Relaxed structures: PdNi3

The amount of Ag in PdNi3 was varied, by putting it in place of one Pd atom in cells of 32 and 16 atoms. In each cell the atoms and the lattice relaxed.

PdNi3 (P4/mmm), spin-polarized, relaxed in PBE:
{"group": "P4/mmm", "cell": {"a": 2.618, "c": 14.134}, "sites": [["Ni", "1a", 0, 0, 0], ["Ni", "1b", 0, 0, 0.5], ["Ni", "2g", 0, 0, 0.2678], ["Ni", "2h", 0.5, 0.5, 0.3833], ["Pd", "2h", 0.5, 0.5, 0.1335]]}

Ag substituting for Pd in PdNi3 (P4/mmm), 12.5% Ag, spin-polarized, relaxed in PBE:
{"group": "I4mm", "cell": {"a": 5.247, "c": 28.294}, "sites": [["Ag", "2a", 0, 0, 0.317], ["Ni", "2a", 0, 0, 0.058], ["Ni", "2a", 0, 0, 0.4412], ["Ni", "2a", 0, 0, 0.5587], ["Ni", "2a", 0, 0, 0.9431], ["Ni", "4b", 0, 0.5, 0.0583], ["Ni", "4b", 0, 0.5, 0.4421], ["Ni", "8c", 0.2461, 0.2461, 0.7492], ["Ni", "8c", 0.2464, 0.2464, 0.8848], ["Ni", "8c", 0.2484, 0.2484, 0.1158], ["Ni", "8c", 0.2486, 0.2486, 0.5002], ["Pd", "2a", 0, 0, 0.1838], ["Pd", "2a", 0, 0, 0.6814], ["Pd", "2a", 0, 0, 0.8169], ["Pd", "4b", 0, 0.5, 0.1829], ["Pd", "4b", 0, 0.5, 0.3167]]}

Ag substituting for Pd in PdNi3 (P4/mmm), 25% Ag, spin-polarized, relaxed in PBE:
16
Lattice="-2.6291 2.6291 0 -2.6291 -2.6291 0 2.6291 0 14.1602" pbc="T T T"
Ag -1.315 -1.315 1.899
Pd -1.315 1.315 1.885
Ni -2.629 0 3.848
Ni 0 0 3.848
Ni -1.315 -1.315 5.457
Ni -1.315 1.315 5.454
Ni -2.629 0 7.092
Ni 0 0 7.092
Ni -1.315 -1.315 8.731
Ni -1.315 1.315 8.734
Ni -2.629 0 10.353
Ni 0 0 10.353
Pd -1.315 -1.315 12.249
Pd -1.315 1.315 12.231
Ni -2.629 0 14.109
Ni 0 0 14.109
